Relaxed structures: MgHfO3

One point defect at a time was put into MgHfO3: O vacancy; Hf vacancy; O interstitial. The perfect cell has 40 atoms. Its lattice was held, and the atoms relaxed.

A neutral O vacancy in MgHfO3 (R3c), 40-atom cell, relaxed in PBEsol (VASP):
39
Lattice="0 6.0617 4.7123 -5.2496 3.0308 -4.7123 -5.2496 -3.0308 4.7123" pbc="T T T"
Hf -5.253 3.032 -4.669
Hf -7.875 1.518 -2.316
Hf -2.623 1.52 -2.307
Hf -5.254 6.063 -2.31
O -6.071 1.345 -1.405
O -3.382 3.162 -1.396
O -6.302 4.596 -1.399
Mg -5.254 3.03 -0.579
Hf -5.244 0.006 0.052
Hf -7.883 4.539 0.06
Hf -2.632 4.542 0.062
O -6.812 3.054 0.942
O -1.563 3.062 0.933
O -7.049 -0.164 0.956
O -1.798 -0.171 0.953
O -9.741 1.645 0.955
O -4.491 1.646 0.971
O -4.431 4.375 0.97
O -7.126 6.178 0.953
O -4.206 7.619 0.954
Mg -7.879 1.513 1.783
Mg -2.613 1.511 1.775
Mg -5.248 6.066 1.786
Hf -5.262 3.025 2.41
O -6.071 -1.676 3.308
O -3.37 0.134 3.322
O -6.294 1.565 3.316
O -8.702 2.862 3.314
O -5.997 4.662 3.316
O -0.747 4.683 3.302
O -8.914 6.103 3.311
O -3.671 6.115 3.318
Mg -5.245 0.005 4.13
Mg -7.876 4.547 4.141
Mg -2.645 4.507 4.092
O -4.425 1.36 5.658
O -7.124 3.157 5.671
O -4.21 4.599 5.685
Mg -5.249 3.037 6.487

A neutral Hf vacancy in MgHfO3 (R3c), 40-atom cell, spin-polarized, relaxed in PBEsol (VASP):
{"group": "R3", "cell": {"a": 10.499, "c": 14.137}, "sites": [["Hf", "3a", 0, 0, 0.5069], ["Hf", "9b", 0.1662, 0.3339, 0.3381], ["Hf", "9b", 0.1677, 0.8304, 0.8394], ["Mg", "3a", 0, 0, 0.2955], ["Mg", "3a", 0, 0, 0.813], ["Mg", "9b", 0.1679, 0.8297, 0.1273], ["Mg", "9b", 0.1693, 0.8275, 0.6255], ["O", "9b", 0.0044, 0.3523, 0.9031], ["O", "9b", 0.0074, 0.1521, 0.403], ["O", "9b", 0.0154, 0.6818, 0.7323], ["O", "9b", 0.0155, 0.1879, 0.7355], ["O", "9b", 0.0182, 0.8358, 0.2322], ["O", "9b", 0.1368, 0.4536, 0.7296], ["O", "9b", 0.1637, 0.1594, 0.8879], ["O", "9b", 0.1705, 0.6851, 0.2361]]}

A neutral O interstitial in MgHfO3 (R3c), 40-atom cell, relaxed in PBEsol (VASP):
41
Lattice="0 6.0617 4.7123 -5.2496 3.0308 -4.7123 -5.2496 -3.0308 4.7123" pbc="T T T"
Hf -7.821 1.523 -2.349
Hf -2.625 1.524 -2.34
Hf -5.264 5.998 -2.264
O -6.029 1.331 -1.444
O -3.345 3.144 -1.397
O -6.219 4.499 -1.397
Mg -5.188 2.978 -0.562
Hf -10.46 0.023 0.036
Hf -7.792 4.551 -0.031
O -7.031 -0.161 0.933
O -1.77 -0.146 0.917
O -4.459 1.615 0.924
O -9.718 1.687 0.933
O -6.731 3.051 0.903
O -1.497 3.051 0.935
O -7.064 6.215 0.882
O -4.193 7.626 0.931
O -4.375 4.37 0.953
O -9.044 4.227 1.59
Mg -2.61 1.512 1.709
Mg -7.836 1.55 1.758
Mg -5.216 6.05 1.75
Hf -5.196 3.025 2.38
O -3.318 2.887 3.178
O -6.066 -1.684 3.281
O -3.342 0.128 3.28
O -6.286 1.552 3.254
O -5.991 4.653 3.285
O -0.704 4.69 3.265
O -3.649 6.094 3.279
O -8.882 6.187 3.345
O -8.705 2.797 3.39
Mg -5.243 -0.021 4.041
Mg -7.873 4.54 4.094
Mg -2.583 4.563 4.09
Hf -5.237 6.044 4.728
Hf -7.826 1.509 4.765
O -4.631 1.709 5.16
O -4.167 4.6 5.647
O -7.108 3.173 5.653
Mg -5.259 3.115 6.512
